Cubic Ba2CeRuO6 from first principles

This crystal was modelled from Ba2LaRuO6 (R-3) by replacing La by Ce.

VASP relaxed the cell in PBEsol, with PBE PAW potentials (O, Ru_pv, Ba_sv, Ce), a 520 eV cutoff, Gaussian smearing of 0.1 eV. A copy was also relaxed with the machine-learned potential SevenNet-0.

Computing times, on virtual CPUs of a shared server
Method | k-points | One run
PBEsol (VASP) | 7×7×7 | 2.1 min on 6 CPUs
SevenNet-0 | n/a | under 1 s on 1 CPU
One run is the wall time to compute the 10-atom cell from scratch, at fixed geometry with those k-points, plus any analysis of its bands, orbitals and charges, which differs between methods.

The density of states is a broadened average over interpolated bands, and can be 20% or more from the value at the Fermi level itself. PBEsol often misses the gap of magnetic compounds like this one. The spins were started parallel, and another order may lie lower.

The crystal is cubic, Fm-3m (No. 225), with a = 8.384 Å. Its sites are O 24e (0, 0, 0.264); Ru 4b (0, 0, 1/2); Ba 8c (1/4, 1/4, 1/4); Ce 4a (0, 0, 0).

Property | Method and value
Formation energy (eV/atom) | PBEsol gives −2.588, SevenNet-0 gives −2.526
Spin moment per atom (μB) | PBEsol gives 0.20
Volume per atom (Å³) | PBEsol gives 14.73, SevenNet-0 gives 15.43
Bulk modulus (GPa) | SevenNet-0 gives 127
Density of states at E_F (states/eV per atom) | PBEsol gives 0.40

It has no band gap in PBEsol, and the states at the Fermi level are mainly Ru d.

At 0 K, SevenNet-0 finds no imaginary vibration in a supercell of 80 atoms.